Relaxed structures from a DFT study of Y on Dy's site in Dy2O3 (Ia-3)

They can include metastable forms and reference structures, such as a clean host or a free molecule. Learned potentials proposed many of the starting structures, and made any amorphous part.

A periodic cell (Dy31O48Y), relaxed in r2SCAN:
80
Lattice="0 0 -10.5989 0 10.5989 0 10.5989 0 0" pbc="T T T"
O 3.802 1.372 -9.556
O 6.795 3.928 -9.557
O 1.495 6.671 -9.556
O 9.101 9.226 -9.556
O 9.554 1.494 -9.229
O 1.042 3.803 -9.229
O 6.342 6.795 -9.23
O 4.253 9.101 -9.229
O 6.67 1.044 -9.104
O 3.925 4.255 -9.106
O 9.224 6.344 -9.106
O 1.371 9.553 -9.105
Dy 5.298 2.65 -8.294
Dy 10.597 7.949 -8.295
Dy 2.992 -0.001 -7.952
Dy 8.29 -0.001 -7.952
Dy 2.306 5.299 -7.952
Dy 7.605 5.299 -7.951
Dy 0 2.649 -7.609
Dy 5.299 7.948 -7.609
O 1.372 1.043 -6.798
O 9.226 4.254 -6.799
O 3.925 6.343 -6.799
O 6.67 9.554 -6.798
O 4.255 1.496 -6.674
O 6.343 3.803 -6.674
O 1.043 6.796 -6.675
O 9.553 9.102 -6.674
O 9.101 1.372 -6.347
O 1.494 3.926 -6.346
O 6.795 6.671 -6.346
O 3.802 9.226 -6.347
Dy 5.298 0 -5.301
Dy 10.598 0 -5.303
Dy 2.648 2.307 -5.302
Dy 7.948 2.991 -5.302
Dy 5.298 5.299 -5.302
Dy 10.597 5.3 -5.302
Dy 2.648 7.607 -5.302
Dy 7.948 8.291 -5.303
O 6.795 1.372 -4.258
O 3.801 3.927 -4.258
O 9.101 6.671 -4.258
O 1.495 9.227 -4.258
O 1.043 1.496 -3.93
O 9.554 3.803 -3.93
O 4.253 6.796 -3.93
O 6.343 9.101 -3.93
O 3.926 1.045 -3.805
O 6.671 4.255 -3.806
O 1.371 6.344 -3.806
O 9.225 9.555 -3.805
Dy 5.299 2.65 -2.995
Dy -0.001 7.949 -2.995
Dy 2.305 -0.001 -2.651
Dy 7.605 0.001 -2.652
Dy 2.991 5.299 -2.653
Dy 8.291 5.299 -2.651
Dy 10.598 2.649 -2.309
Dy 5.298 7.948 -2.31
O 9.226 1.045 -1.498
O 1.372 4.254 -1.498
O 6.671 6.343 -1.499
O 3.926 9.554 -1.499
O 6.342 1.497 -1.374
O 4.253 3.802 -1.375
O 9.553 6.797 -1.375
O 1.044 9.103 -1.375
O 1.494 1.371 -1.046
O 9.101 3.927 -1.046
O 3.801 6.671 -1.047
O 6.795 9.227 -1.048
Y -0.001 -0.001 -0.002
Dy 7.948 2.308 -0.003
Dy 2.648 2.991 -0.001
Dy 5.298 5.299 -0.003
Dy 10.598 5.299 -0.003
Dy 7.948 7.607 -0.002
Dy 2.648 8.291 -0.003
Dy 5.298 10.598 -0.002

A periodic cell (Dy31O48Y, charge +2), relaxed in r2SCAN:
80
Lattice="0 0 -10.5989 0 10.5989 0 10.5989 0 0" pbc="T T T"
Dy 2.957 8.074 -10.511
O 3.806 1.379 -9.576
O 1.324 9.475 -9.638
O 6.791 3.939 -9.546
O 1.533 6.65 -9.517
O 9.078 9.294 -9.537
O 9.456 1.596 -9.207
O 1.039 3.792 -9.225
O 6.314 6.801 -9.239
O 4.293 9.118 -9.166
O 6.65 1.06 -9.117
O 3.93 4.267 -9.124
O 9.221 6.372 -9.1
Dy 5.299 2.672 -8.3
Dy 10.554 7.909 -8.347
Dy 8.256 0.025 -7.918
Dy 3.077 0.063 -7.933
Dy 2.321 5.283 -7.933
Dy 7.602 5.303 -7.944
Dy 10.588 2.661 -7.596
Dy 5.315 7.931 -7.569
O 1.358 0.949 -6.879
O 9.22 4.254 -6.812
O 3.916 6.355 -6.779
O 6.67 9.558 -6.786
O 4.239 1.469 -6.703
O 6.339 3.802 -6.681
O 1.033 6.823 -6.686
O 9.582 9.103 -6.691
O 9.132 1.359 -6.302
O 1.486 3.9 -6.343
O 6.81 6.668 -6.336
O 3.773 9.242 -6.33
Dy 2.647 2.307 -5.311
Dy 7.946 2.993 -5.307
Dy 0.001 5.293 -5.339
Dy 5.298 5.294 -5.309
Dy 2.642 7.616 -5.278
Dy 7.957 8.3 -5.326
Dy 0.009 10.585 -5.28
Dy 5.306 10.583 -5.295
O 6.778 1.372 -4.278
O 3.804 3.899 -4.29
O 9.125 6.688 -4.257
O 9.546 3.828 -3.953
O 6.35 9.099 -3.954
O 1.505 9.21 -4.016
O 1.072 1.502 -3.949
O 4.245 6.781 -3.947
O 3.922 1.037 -3.795
O 6.674 4.262 -3.803
O 1.352 6.322 -3.82
O 9.23 9.534 -3.795
Dy 5.307 2.659 -3.012
Dy 10.518 7.849 -3.043
Dy 7.587 0.006 -2.684
Dy 2.992 5.259 -2.692
Dy 8.283 5.294 -2.654
Dy 2.395 0.078 -2.617
Dy 0.002 2.702 -2.362
Dy 5.334 7.925 -2.36
O 9.174 1.121 -1.561
O 1.368 4.271 -1.502
O 6.704 6.357 -1.501
O 3.909 9.471 -1.472
O 6.318 1.496 -1.389
O 4.249 3.773 -1.395
O 9.578 6.831 -1.36
O 1.437 1.386 -1.057
O 9.098 3.955 -1.056
O 3.881 6.583 -1.117
O 6.795 9.238 -1.072
O 1.093 9.093 -0.549
Dy 5.321 0.015 -0.011
Y 10.38 0.249 -0.006
Dy 7.87 2.376 -0.027
Dy 2.645 3 -0.005
Dy 0.012 5.289 -0.001
Dy 5.339 5.253 -0.035
Dy 7.929 7.638 -0.004

A periodic cell (Dy31O48Y, charge -2), relaxed in r2SCAN:
80
Lattice="0 0 -10.5989 0 10.5989 0 10.5989 0 0" pbc="T T T"
Dy 0.01 5.256 -10.595
O 6.801 3.927 -9.552
O 1.514 6.643 -9.552
O 3.78 1.376 -9.526
O 9.079 9.201 -9.454
O 9.528 1.48 -9.252
O 1.082 3.77 -9.226
O 6.319 6.796 -9.227
O 4.231 9.108 -9.211
O 6.652 1.049 -9.095
O 3.938 4.253 -9.109
O 9.248 6.333 -9.131
O 1.358 9.518 -9.122
Dy 5.299 2.652 -8.287
Dy 10.597 7.937 -8.294
Dy 8.284 -0.001 -7.953
Dy 7.614 5.336 -7.986
Dy 2.968 10.585 -7.956
Dy 2.322 5.29 -7.949
Dy 10.594 2.644 -7.641
Dy 5.298 7.947 -7.618
O 1.384 1.073 -6.83
O 9.234 4.268 -6.819
O 3.926 6.338 -6.786
O 6.662 9.555 -6.796
O 4.26 1.491 -6.672
O 6.347 3.814 -6.683
O 1.058 6.793 -6.674
O 9.569 9.094 -6.689
O 9.118 1.389 -6.377
O 6.792 6.674 -6.354
O 1.499 3.928 -6.35
O 3.79 9.225 -6.333
Dy 0.014 0.001 -5.344
Dy 5.324 0.001 -5.276
Dy 2.66 2.314 -5.31
Dy 7.957 2.983 -5.312
Dy 0.009 5.325 -5.285
Dy 5.312 5.304 -5.296
Dy 2.623 7.606 -5.265
Dy 7.949 8.311 -5.307
O 6.804 1.374 -4.292
O 3.822 3.919 -4.263
O 9.097 6.691 -4.278
O 1.477 9.239 -4.269
O 1.058 1.506 -3.957
O 9.196 9.66 -3.978
O 9.564 3.805 -3.946
O 4.255 6.785 -3.925
O 6.333 9.088 -3.909
O 3.936 1.05 -3.807
O 6.684 4.247 -3.817
O 1.382 6.31 -3.804
Dy 5.344 2.615 -2.995
Dy 10.452 8.07 -2.913
Dy 2.992 5.29 -2.652
Dy 8.321 5.293 -2.66
Dy 2.316 10.588 -2.664
Dy 7.696 10.443 -2.53
Dy 0.009 2.647 -2.325
Dy 5.302 7.941 -2.288
O 9.209 1.146 -1.532
O 1.399 4.222 -1.493
O 6.701 6.324 -1.513
O 3.92 9.562 -1.506
O 6.341 1.469 -1.362
O 4.276 3.781 -1.376
O 9.67 6.622 -1.413
O 1.156 9.069 -1.401
O 1.489 1.348 -1.082
O 9.105 3.911 -1.039
O 3.815 6.654 -1.045
O 6.631 9.188 -0.939
Dy 8.079 7.687 -0.157
Y 10.486 10.477 -0.124
Dy 5.265 0.006 0
Dy 7.946 2.307 -0.013
Dy 2.653 2.959 -0.016
Dy 5.334 5.315 -0.001
Dy 2.656 8.276 -0.002

A periodic cell (Dy31O48Y), relaxed in r2SCAN:
80
Lattice="0 0 -10.5989 0 10.5989 0 10.5989 0 0" pbc="T T T"
O 3.803 1.374 -9.56
O 6.795 3.928 -9.556
O 1.494 6.672 -9.557
O 9.102 9.227 -9.556
O 9.553 1.496 -9.229
O 1.042 3.803 -9.229
O 6.342 6.796 -9.23
O 4.254 9.104 -9.229
O 6.67 1.045 -9.104
O 3.924 4.256 -9.105
O 9.226 6.344 -9.105
O 1.373 9.555 -9.105
Dy 5.297 2.651 -8.294
Dy -0.001 7.949 -8.293
Y 2.992 0.001 -7.952
Dy 8.291 -0.001 -7.951
Dy 2.305 5.3 -7.951
Dy 7.605 5.301 -7.952
Dy 0 2.649 -7.609
Dy 5.298 7.95 -7.609
O 1.373 1.044 -6.797
O 9.225 4.254 -6.799
O 3.925 6.343 -6.797
O 6.67 9.554 -6.798
O 4.255 1.496 -6.675
O 6.343 3.803 -6.674
O 1.043 6.796 -6.674
O 9.554 9.102 -6.673
O 9.102 1.372 -6.346
O 1.495 3.927 -6.346
O 6.794 6.672 -6.346
O 3.801 9.226 -6.343
Dy 5.299 0 -5.3
Dy 10.597 0.001 -5.302
Dy 2.649 2.308 -5.302
Dy 7.948 2.992 -5.302
Dy 5.298 5.299 -5.302
Dy 10.597 5.299 -5.302
Dy 2.648 7.607 -5.301
Dy 7.949 8.291 -5.302
O 6.795 1.372 -4.258
O 3.802 3.927 -4.257
O 9.1 6.672 -4.257
O 1.495 9.227 -4.257
O 1.044 1.497 -3.929
O 9.553 3.803 -3.93
O 4.253 6.795 -3.93
O 6.343 9.101 -3.93
O 3.925 1.044 -3.806
O 6.671 4.255 -3.806
O 1.37 6.343 -3.805
O 9.226 9.555 -3.806
Dy 5.299 2.65 -2.995
Dy -0.001 7.95 -2.994
Dy 2.306 0 -2.652
Dy 7.606 0 -2.653
Dy 2.991 5.299 -2.652
Dy 8.291 5.299 -2.651
Dy 10.597 2.65 -2.31
Dy 5.298 7.949 -2.31
O 9.225 1.045 -1.499
O 1.371 4.255 -1.499
O 6.671 6.344 -1.499
O 3.925 9.554 -1.499
O 6.343 1.496 -1.374
O 4.254 3.803 -1.375
O 9.553 6.797 -1.374
O 1.044 9.102 -1.375
O 1.494 1.373 -1.047
O 9.101 3.927 -1.046
O 3.801 6.672 -1.046
O 6.795 9.227 -1.049
Dy 0 0 -0.003
Dy 5.298 0.001 -0.002
Dy 7.947 2.308 -0.002
Dy 2.649 2.992 -0.003
Dy 5.298 5.299 -0.003
Dy 10.598 5.3 -0.003
Dy 7.947 7.608 -0.002
Dy 2.649 8.291 -0.003

A periodic cell (Dy31O48Y, charge +2), relaxed in r2SCAN:
80
Lattice="0 0 -10.5989 0 10.5989 0 10.5989 0 0" pbc="T T T"
O 3.843 1.381 -9.577
O 6.792 3.931 -9.551
O 1.489 6.805 -9.502
O 9.156 9.224 -9.55
O 9.499 1.536 -9.26
O 1.042 3.845 -9.247
O 6.346 6.804 -9.23
O 4.186 9.08 -9.245
O 6.661 1.039 -9.1
O 3.926 4.269 -9.113
O 9.228 6.338 -9.082
O 1.081 10.103 -8.52
Dy 5.31 2.679 -8.298
Dy 10.518 7.89 -8.209
Y 3.211 0 -7.949
Dy 8.295 0 -7.948
Dy 2.31 5.299 -7.948
Dy 7.598 5.299 -7.948
Dy 10.518 2.709 -7.687
Dy 5.31 7.92 -7.599
O 1.08 0.498 -7.374
O 9.227 4.261 -6.815
O 3.926 6.331 -6.784
O 6.661 9.56 -6.797
O 4.188 1.518 -6.652
O 6.346 3.795 -6.668
O 1.042 6.753 -6.649
O 9.499 9.063 -6.636
O 1.489 3.794 -6.395
O 9.155 1.375 -6.347
O 6.791 6.668 -6.346
O 3.843 9.218 -6.32
Dy 7.959 2.983 -5.299
Dy 0.009 5.276 -5.28
Dy 5.327 5.307 -5.296
Dy 2.662 7.6 -5.287
Dy 7.933 8.258 -5.286
Dy 10.534 10.522 -5.253
Dy 5.331 10.591 -5.264
Dy 2.75 2.398 -5.199
O 6.821 1.369 -4.251
O 9.135 6.663 -4.25
O 3.827 3.938 -4.234
O 1.494 9.219 -4.225
O 1.071 1.491 -4.035
O 9.559 3.795 -3.934
O 4.269 6.791 -3.929
O 6.36 9.113 -3.925
O 3.957 1.068 -3.767
O 6.69 4.255 -3.803
O 1.385 6.332 -3.795
O 9.241 9.538 -3.79
Dy 5.346 2.658 -2.96
Dy 0.018 7.926 -2.963
Dy 2.332 0 -2.649
Dy 7.62 0 -2.649
Dy 3.006 5.299 -2.649
Dy 8.302 5.299 -2.649
Dy 0.018 2.673 -2.335
Dy 5.347 7.94 -2.338
O 9.241 1.061 -1.508
O 1.385 4.267 -1.503
O 6.69 6.344 -1.495
O 3.958 9.53 -1.532
O 6.36 1.485 -1.373
O 4.269 3.807 -1.369
O 9.559 6.803 -1.364
O 1.071 9.108 -1.264
O 1.494 1.38 -1.073
O 3.828 6.66 -1.065
O 9.135 3.935 -1.048
O 6.821 9.229 -1.047
Dy 2.749 8.199 -0.101
Dy 5.331 0.007 -0.035
Dy 10.534 0.077 -0.045
Dy 7.933 2.341 -0.012
Dy 2.662 2.999 -0.011
Dy 0.009 5.323 -0.018
Dy 5.327 5.292 -0.003
Dy 7.959 7.617 0.001

A periodic cell (Dy31O48Y, charge -2), relaxed in r2SCAN:
80
Lattice="0 0 -10.5989 0 10.5989 0 10.5989 0 0" pbc="T T T"
Dy 7.942 7.639 -10.596
Dy 0.111 0.122 -10.487
Dy 2.516 2.911 -10.456
O 3.969 1.415 -9.681
O 6.78 3.944 -9.568
O 1.49 6.687 -9.574
O 9.105 9.25 -9.532
O 4.254 9.129 -9.25
O 9.441 1.526 -9.213
O 0.924 3.976 -9.2
O 6.318 6.816 -9.237
O 6.676 1.035 -9.107
O 3.894 4.274 -9.098
O 9.196 6.376 -9.12
O 1.382 9.451 -9.086
Dy 5.294 2.656 -8.325
Dy 10.585 7.951 -8.289
Y 2.898 0.154 -8.08
Dy 2.273 5.305 -7.953
Dy 7.603 5.309 -7.96
Dy 8.28 0.01 -7.949
Dy 0.142 2.529 -7.698
Dy 5.25 7.982 -7.617
O 9.213 4.287 -6.809
O 3.911 6.35 -6.795
O 6.659 9.548 -6.805
O 4.262 1.511 -6.703
O 6.34 3.814 -6.687
O 1.03 6.793 -6.666
O 9.537 9.092 -6.655
O 1.396 0.941 -6.63
O 9.117 1.359 -6.344
O 1.498 3.907 -6.335
O 6.772 6.679 -6.35
O 3.793 9.222 -6.317
Dy 2.644 2.287 -5.303
Dy 7.971 2.992 -5.348
Dy 5.283 5.294 -5.315
Dy 10.586 5.273 -5.327
Dy 2.638 7.614 -5.3
Dy 7.935 8.285 -5.302
Dy 5.271 10.597 -5.337
Dy 10.58 10.598 -5.267
O 6.804 1.373 -4.279
O 3.803 3.924 -4.258
O 9.095 6.669 -4.264
O 1.477 9.209 -4.235
O 1.025 1.504 -3.92
O 9.536 3.805 -3.939
O 4.248 6.784 -3.929
O 6.334 9.107 -3.941
O 3.932 1.042 -3.816
O 6.668 4.26 -3.825
O 1.361 6.329 -3.793
O 9.21 9.525 -3.782
Dy 5.296 2.65 -2.994
Dy 0.001 7.954 -2.971
Dy 2.309 0 -2.658
Dy 7.627 0.014 -2.656
Dy 8.273 5.307 -2.663
Dy 2.981 5.262 -2.626
Dy 10.596 2.661 -2.318
Dy 5.295 7.946 -2.325
O 9.237 1.079 -1.49
O 1.346 4.265 -1.482
O 6.656 6.345 -1.503
O 3.942 9.548 -1.518
O 6.364 1.49 -1.402
O 4.275 3.801 -1.385
O 9.511 6.828 -1.387
O 1.066 9.118 -1.361
O 1.513 1.395 -1.156
O 9.08 3.955 -1.06
O 3.793 6.671 -1.06
O 6.815 9.222 -1.088
Dy 7.94 2.321 -0.011
Dy 5.26 5.282 -0.011
Dy 10.585 5.342 -0.018
Dy 2.648 8.291 -0.002
Dy 5.33 10.592 -0.013

A periodic cell (Dy31O48Y, charge -1, atomic moments summing to 0.6 μB), relaxed in r2SCAN:
80
Lattice="0 0 -10.5989 0 10.5989 0 10.5989 0 0" pbc="T T T"
Dy 10.593 5.317 -10.592
Dy 7.961 7.61 -10.583
Dy 5.279 10.597 -10.587
O 3.782 1.361 -9.563
O 6.782 3.925 -9.56
O 1.506 6.684 -9.561
O 9.111 9.236 -9.561
O 9.54 1.505 -9.246
O 1.035 3.807 -9.24
O 6.346 6.79 -9.231
O 4.248 9.084 -9.218
O 1.379 9.605 -9.22
O 6.659 1.046 -9.109
O 3.918 4.246 -9.113
O 9.232 6.344 -9.092
Dy 5.27 2.629 -8.294
Dy 0.076 8.018 -8.25
Dy 2.289 5.288 -7.954
Dy 7.606 5.298 -7.954
Dy 8.281 10.597 -7.956
Y 2.931 10.512 -7.884
Dy 10.585 2.653 -7.618
Dy 5.304 7.949 -7.599
O 1.378 1.123 -6.821
O 9.206 4.242 -6.793
O 3.907 6.342 -6.819
O 6.674 9.562 -6.802
O 4.248 1.478 -6.667
O 6.327 3.792 -6.677
O 0.985 6.687 -6.693
O 9.475 9.082 -6.692
O 9.11 1.357 -6.364
O 1.488 3.92 -6.342
O 6.785 6.663 -6.347
O 3.91 9.206 -6.29
Dy 2.574 7.655 -5.388
Dy 0.079 10.513 -5.391
Dy 5.314 0.005 -5.299
Dy 2.645 2.312 -5.307
Dy 7.946 2.974 -5.31
Dy 5.275 5.311 -5.306
Dy 10.587 5.278 -5.299
Dy 7.942 8.286 -5.3
O 3.796 3.933 -4.258
O 9.088 6.658 -4.252
O 6.805 1.378 -4.242
O 1.51 9.212 -4.186
O 1.054 1.482 -3.948
O 9.529 3.787 -3.926
O 4.247 6.81 -3.945
O 6.353 9.108 -3.92
O 3.934 1.052 -3.799
O 6.66 4.261 -3.812
O 1.356 6.343 -3.824
O 9.236 9.54 -3.823
Dy 5.296 2.654 -2.993
Dy 10.594 7.947 -2.993
Dy 2.306 0.006 -2.654
Dy 2.981 5.32 -2.674
Dy 8.28 5.296 -2.651
Dy 7.617 10.593 -2.659
Dy 10.597 2.646 -2.331
Dy 5.293 7.949 -2.32
O 9.213 1.063 -1.519
O 1.364 4.264 -1.512
O 6.666 6.343 -1.496
O 3.928 9.556 -1.499
O 6.332 1.493 -1.374
O 4.248 3.809 -1.38
O 9.544 6.796 -1.372
O 1.03 9.102 -1.386
O 1.481 1.385 -1.065
O 3.801 6.673 -1.058
O 9.1 3.931 -1.044
O 6.797 9.226 -1.041
Dy 10.585 0.005 -0.028
Dy 7.937 2.312 -0.008
Dy 2.641 2.985 -0.007
Dy 5.288 5.303 -0.001
Dy 2.642 8.303 -0.018

A periodic cell (Dy31O48Y, charge +2), relaxed in r2SCAN:
80
Lattice="0 0 -10.5989 0 10.5989 0 10.5989 0 0" pbc="T T T"
Dy 2.695 3.015 -10.568
Dy 0.02 5.278 -10.575
Dy 5.343 5.286 -10.589
Dy 7.968 7.641 -10.589
Dy 7.876 2.38 -10.504
Dy 2.882 8.175 -10.406
Y 0.106 0.143 -10.324
O 3.813 1.368 -9.533
O 6.813 3.921 -9.514
O 1.516 6.635 -9.548
O 9.156 9.277 -9.533
O 9.502 1.572 -9.22
O 1.056 3.791 -9.207
O 6.366 6.799 -9.218
O 4.36 9.099 -9.187
O 1.466 9.48 -9.186
O 6.64 1.046 -9.096
O 3.96 4.268 -9.071
O 9.238 6.348 -9.107
Dy 0.01 7.921 -8.29
Dy 5.286 2.656 -8.239
Dy 3.026 0.007 -7.914
Dy 2.324 5.287 -7.913
Dy 7.627 5.306 -7.918
Dy 8.262 10.598 -7.921
Dy 0.002 2.684 -7.571
Dy 5.321 7.912 -7.559
O 1.369 1.023 -6.842
O 9.234 4.267 -6.767
O 3.925 6.338 -6.761
O 6.665 9.55 -6.785
O 4.253 1.482 -6.655
O 1.052 6.799 -6.654
O 9.564 9.099 -6.707
O 6.359 3.793 -6.65
O 9.111 1.368 -6.344
O 1.501 3.923 -6.323
O 6.79 6.64 -6.339
O 3.794 9.22 -6.327
Dy 7.931 8.278 -5.353
Dy 2.666 2.323 -5.307
Dy 7.96 2.981 -5.287
Dy 0.02 5.298 -5.282
Dy 5.305 5.283 -5.282
Dy 2.644 7.606 -5.259
Dy 5.288 10.587 -5.293
Dy 10.59 10.591 -5.321
O 6.792 1.347 -4.256
O 3.82 3.905 -4.235
O 9.093 6.673 -4.242
O 1.48 9.216 -4.152
O 1.071 1.522 -3.96
O 9.132 9.535 -3.961
O 9.582 3.799 -3.913
O 4.253 6.774 -3.905
O 6.311 9.075 -3.926
O 3.927 1.037 -3.769
O 6.695 4.244 -3.783
O 1.357 6.354 -3.767
Dy 10.455 7.954 -3.071
Dy 5.331 2.65 -2.981
Dy 2.303 0.09 -2.677
Dy 7.565 10.503 -2.726
Dy 3.007 5.288 -2.649
Dy 8.305 5.266 -2.637
Dy 0.108 2.697 -2.334
Dy 5.287 7.912 -2.295
O 10.544 9.972 -1.801
O 9.606 0.561 -1.741
O 1.401 4.257 -1.488
O 6.71 6.346 -1.485
O 6.485 1.478 -1.381
O 4.304 3.782 -1.354
O 9.608 6.808 -1.36
O 3.74 9.478 -1.425
O 9.139 3.802 -1.068
O 6.738 9.218 -1.054
O 1.551 1.407 -1
O 3.852 6.623 -1.014
Dy 5.307 0.033 0

A periodic cell (Dy63O96Y), relaxed in r2SCAN:
160
Lattice="-10.5989 -10.5989 0 -10.5989 0 -10.5989 0 -10.5989 -10.5989" pbc="T T T"
O -12.095 -11.971 -20.152
O -14.853 -14.402 -19.826
O -17.271 -16.943 -19.701
Dy -13.591 -15.898 -18.548
Dy -12.906 -10.599 -18.548
Dy -15.898 -13.249 -18.205
Dy -10.598 -7.95 -18.205
O -17.271 -14.854 -17.395
O -14.526 -11.644 -17.394
O -9.226 -9.555 -17.395
O -16.943 -19.701 -17.271
O -14.854 -17.394 -17.27
O -11.644 -12.095 -17.27
O -19.701 -17.271 -16.943
O -14.402 -14.526 -16.943
O -12.095 -9.227 -16.943
Dy -13.248 -18.205 -15.898
Dy -15.898 -15.898 -15.898
Dy -18.548 -13.591 -15.898
Dy -13.249 -12.906 -15.898
Dy -10.599 -10.599 -15.898
Dy -7.949 -8.292 -15.898
O -14.402 -19.825 -14.854
O -17.395 -17.27 -14.854
O -12.095 -14.526 -14.854
O -9.102 -11.971 -14.854
O -14.402 -9.226 -14.853
O -11.643 -17.394 -14.526
O -16.943 -14.402 -14.526
O -14.854 -12.095 -14.526
O -9.554 -9.103 -14.526
O -11.644 -6.795 -14.526
O -14.526 -16.943 -14.402
O -19.825 -14.853 -14.402
O -9.226 -14.854 -14.402
O -11.971 -11.643 -14.402
O -6.672 -9.554 -14.402
Dy -15.898 -18.548 -13.591
Dy -10.599 -13.248 -13.591
Dy -18.205 -15.898 -13.249
Dy -12.906 -15.898 -13.249
Dy -13.591 -10.599 -13.249
Dy -8.292 -10.599 -13.248
Dy -2.992 -10.598 -13.249
Dy -12.906 -5.299 -13.248
Dy -10.599 -18.548 -12.906
Dy -15.898 -13.249 -12.906
Dy -5.299 -13.248 -12.906
Dy -10.599 -7.949 -12.906
O -11.971 -20.152 -12.094
O -9.226 -16.943 -12.094
O -14.526 -14.853 -12.095
O -17.271 -11.644 -12.095
O -6.671 -11.643 -12.095
O -11.971 -9.554 -12.095
O -9.227 -6.344 -12.095
O -11.644 -14.402 -11.971
O -20.153 -12.095 -11.971
O -9.554 -12.095 -11.971
O -14.854 -9.103 -11.971
O -4.255 -9.102 -11.971
O -6.344 -6.796 -11.971
O -11.643 -3.802 -11.971
O -12.095 -17.27 -11.644
O -17.394 -14.526 -11.644
O -6.795 -14.526 -11.643
O -14.402 -11.971 -11.644
O -3.803 -11.97 -11.644
O -9.103 -9.226 -11.644
O -12.095 -6.671 -11.644
Dy -7.949 -18.206 -10.598
Dy -10.599 -15.898 -10.599
Dy -13.249 -13.591 -10.599
Dy -18.548 -12.907 -10.6
Dy -7.949 -12.906 -10.599
Dy -15.898 -10.599 -10.599
Dy -10.599 -10.599 -10.599
Dy -5.299 -10.599 -10.599
Dy -13.248 -8.292 -10.599
Dy -2.65 -8.291 -10.599
Dy -7.949 -7.606 -10.599
Dy -10.599 -5.299 -10.599
Dy -5.299 -5.299 -10.599
Dy -13.248 -2.991 -10.598
O -9.103 -14.526 -9.554
O -12.095 -11.971 -9.554
O -17.394 -9.227 -9.554
O -6.795 -9.226 -9.554
O -14.402 -6.672 -9.554
O -3.803 -6.671 -9.554
O -9.103 -3.927 -9.554
O -9.556 -17.395 -9.227
O -14.853 -14.402 -9.226
O -16.943 -12.096 -9.227
O -6.344 -12.095 -9.227
O -11.643 -9.102 -9.227
O -1.044 -9.104 -9.227
O -9.554 -6.795 -9.227
O -11.971 -14.853 -9.102
O -9.227 -11.643 -9.103
O -14.526 -9.554 -9.103
O -3.927 -9.554 -9.103
O -6.672 -6.344 -9.102
O -11.971 -4.255 -9.103
O -9.226 -1.045 -9.102
Dy -10.599 -13.248 -8.292
Dy -15.898 -7.949 -8.292
Dy -5.299 -7.949 -8.292
Dy -10.6 -2.65 -8.292
Dy -8.292 -15.899 -7.949
Dy -18.205 -10.599 -7.949
Dy -12.906 -10.599 -7.949
Dy -7.607 -10.599 -7.949
Dy -8.292 -5.299 -7.949
Dy -2.992 -5.299 -7.949
Dy -10.599 -7.949 -7.606
Dy -5.299 -2.65 -7.606
O -14.526 -11.643 -6.796
O -9.227 -9.554 -6.795
O -11.971 -6.344 -6.796
O -1.372 -6.344 -6.796
O -6.672 -4.255 -6.796
O -9.554 -14.402 -6.672
O -11.643 -12.095 -6.671
O -6.344 -9.102 -6.671
O -4.255 -6.796 -6.671
O -9.554 -3.803 -6.672
O -6.796 -11.971 -6.344
O -12.095 -9.226 -6.344
O -9.102 -6.671 -6.344
O -3.803 -3.927 -6.344
O -6.795 -1.372 -6.344
Dy -13.248 -12.906 -5.299
Dy -10.599 -10.599 -5.299
Dy -5.3 -10.599 -5.299
Dy -7.949 -8.292 -5.299
Dy -2.65 -7.607 -5.299
Dy -10.599 -5.299 -5.3
Dy -5.299 -5.299 -5.299
Dy 0 -5.299 -5.299
Dy -7.949 -2.992 -5.299
Dy -5.299 0 -5.299
O -9.103 -11.971 -4.255
O -6.796 -6.672 -4.255
O -1.496 -3.927 -4.255
O -9.554 -9.103 -3.927
O -6.344 -3.803 -3.927
O -4.255 -1.496 -3.927
O -11.972 -11.643 -3.803
O -6.672 -9.554 -3.803
O -3.927 -6.344 -3.803
Dy -10.599 -13.248 -2.992
Dy -5.3 -7.949 -2.992
Dy -8.292 -10.599 -2.649
Dy -7.606 -5.299 -2.649
O -3.927 -4.254 -1.496
O -6.344 -6.796 -1.372
O -9.103 -9.227 -1.043
Dy -5.299 -5.299 0
Y 0 0 0

A periodic cell (Dy31O48Y, charge +2), relaxed in HSE06:
80
Lattice="0 0 -10.5989 0 10.5989 0 10.5989 0 0" pbc="T T T"
Dy 0.004 5.289 -10.589
Dy 7.929 7.638 -10.597
Dy 2.969 8.059 -10.513
O 1.339 9.503 -9.668
O 3.801 1.372 -9.585
O 9.09 9.305 -9.552
O 6.797 3.939 -9.543
O 1.54 6.655 -9.518
O 9.461 1.597 -9.215
O 1.037 3.794 -9.22
O 6.305 6.804 -9.242
O 4.296 9.116 -9.169
O 6.652 1.056 -9.114
O 3.93 4.268 -9.123
O 9.223 6.381 -9.089
Dy 10.57 7.927 -8.357
Dy 5.296 2.669 -8.3
Dy 3.054 0.051 -7.96
Dy 8.265 0.028 -7.916
Dy 2.321 5.281 -7.925
Dy 7.6 5.306 -7.946
Dy 10.588 2.66 -7.592
Dy 5.315 7.927 -7.565
O 1.347 0.943 -6.884
O 9.218 4.26 -6.814
O 3.918 6.351 -6.781
O 6.67 9.556 -6.793
O 4.232 1.465 -6.714
O 6.337 3.794 -6.678
O 1.036 6.838 -6.685
O 9.593 9.101 -6.695
O 9.127 1.361 -6.302
O 1.487 3.902 -6.336
O 6.817 6.666 -6.331
O 3.759 9.243 -6.344
Dy 2.648 2.294 -5.321
Dy 7.947 2.995 -5.306
Dy 5.298 5.292 -5.309
Dy 10.594 5.306 -5.339
Dy 2.639 7.623 -5.275
Dy 7.964 8.3 -5.328
Dy 0.015 10.58 -5.271
Dy 5.298 10.586 -5.306
O 6.776 1.372 -4.288
O 3.802 3.894 -4.297
O 9.125 6.695 -4.244
O 9.552 3.83 -3.956
O 4.244 6.782 -3.951
O 6.352 9.093 -3.962
O 1.508 9.212 -4.006
O 1.073 1.501 -3.943
O 3.924 1.031 -3.793
O 6.674 4.267 -3.798
O 1.353 6.327 -3.81
O 9.238 9.537 -3.782
Dy 5.308 2.656 -3.018
Dy 10.529 7.862 -3.027
Dy 7.579 0.007 -2.69
Dy 2.991 5.251 -2.697
Dy 8.286 5.296 -2.655
Dy 2.391 0.079 -2.601
Dy 10.595 2.701 -2.358
Dy 5.335 7.92 -2.366
O 9.172 1.115 -1.56
O 1.365 4.267 -1.503
O 6.707 6.358 -1.504
O 3.904 9.462 -1.476
O 6.316 1.494 -1.392
O 4.246 3.76 -1.394
O 9.586 6.841 -1.344
O 9.094 3.956 -1.053
O 3.88 6.573 -1.123
O 6.794 9.237 -1.075
O 1.424 1.377 -1.043
O 1.097 9.108 -0.491
Dy 5.318 0.009 -0.017
Y 10.373 0.253 -0.01
Dy 7.867 2.374 -0.033
Dy 2.639 3.001 -0.001
Dy 5.347 5.24 -0.043
